Relaxed structures: LiNbO3

Films of LiNbO3 with (11-20) faces were cut to different thicknesses. Each has the bulk's composition, and bare surfaces. The in-plane lattice was held at the bulk's, and all atoms relaxed.

The (11-20) surface of LiNbO3 (R3c), 5.1 Å film, relaxed in LDA (Quantum ESPRESSO):
20
Lattice="7.4238 -0.0018 0 -0.4961 5.3997 0 0 0 17.5078" pbc="T T F"
O 7.292 0.842 6.515
O 3.629 4.727 6.576
Li 5.469 4.905 6.691
O 1.433 3.133 6.921
Li 0.979 5.194 7.059
O 5.284 2.846 7.264
Nb 7.126 2.359 7.487
Nb 3.275 3.288 7.561
O 3.192 1.323 8.303
O -0.299 4.379 8.347
O -0.051 1.679 9.16
O 2.944 4.023 9.205
Nb 3.523 0.588 9.947
Nb 6.878 5.058 10.02
O 5.532 0.146 10.244
Li 1.227 2.494 10.449
O 1.681 0.433 10.587
Li 5.717 2.205 10.817
O 3.877 2.028 10.932
O 7.044 3.542 10.992

The (11-20) surface of LiNbO3 (R3c), 7.6 Å film, relaxed in LDA (Quantum ESPRESSO):
30
Lattice="7.4238 -0.0018 0 -0.4961 5.3997 0 0 0 20.0437" pbc="T T F"
O 6.639 1.657 6.155
O 1.835 2.365 6.852
O 3.428 4.627 6.936
Li 2.115 0.239 7.347
Li 5.313 0.544 7.259
Nb -0.011 2.647 7.385
Nb 3.432 3.039 7.775
O 5.233 2.578 7.991
O -0.031 4.527 8.007
O 3.083 1.062 8.77
O 0.288 1.672 8.947
O 4.909 5.385 9.326
O 2.764 3.596 9.434
Nb 6.736 5.353 9.809
Li 5.513 2.107 9.883
Li 1.801 2.108 10.161
Nb 3.024 5.354 10.235
O 6.476 3.595 10.61
O 1.197 5.386 10.718
O 4 1.671 11.096
O 6.795 1.061 11.274
O 3.68 4.526 12.037
O 1.521 2.579 12.052
Nb -0.28 3.04 12.269
Li 5.827 0.238 12.696
Nb 3.701 2.646 12.658
Li 1.601 0.545 12.784
O -0.284 4.628 13.108
O 5.547 2.364 13.192
O 2.927 1.658 13.888

The (11-20) surface of LiNbO3 (R3c), 10.1 Å film, relaxed in LDA (Quantum ESPRESSO):
40
Lattice="7.4238 -0.0018 0 -0.4961 5.3997 0 0 0 22.5796" pbc="T T F"
O 6.684 1.032 6.562
O 3.202 4.669 6.65
O 1.532 2.544 6.795
Li 2.042 0.202 7.186
Li 5.051 5.142 7.2
Nb 7.148 2.472 7.462
O 5.217 3.102 7.533
Nb 3.256 3.126 7.568
O 0.051 4.503 8.248
O 3.124 1.198 8.42
O 0.105 1.818 9.152
O 2.767 3.821 9.206
O 5.537 0.173 9.358
Nb -0.441 5.236 9.873
Nb 3.731 0.277 9.957
Li 1.772 2.377 10.145
Li 5.79 2.186 10.261
O 1.774 0.24 10.602
O 3.942 1.882 10.944
O 6.541 3.795 10.969
O 6.789 1.096 11.61
O 3.694 4.582 11.636
O 1.526 2.94 11.978
Li 5.542 4.886 12.319
Li 1.524 5.077 12.435
Nb 3.483 2.977 12.622
Nb -0.193 2.537 12.707
O 5.289 2.872 13.221
O 3.015 1.121 13.374
O -0.143 4.518 13.428
O 2.876 3.897 14.16
O 0.299 1.803 14.331
Nb 3.504 0.427 15.012
O 5.466 0.402 15.047
Nb 6.9 5.172 15.117
Li 5.299 2.442 15.379
Li 1.794 2.902 15.394
O 1.283 5.244 15.785
O 3.45 1.97 15.93
O 6.436 3.731 16.018
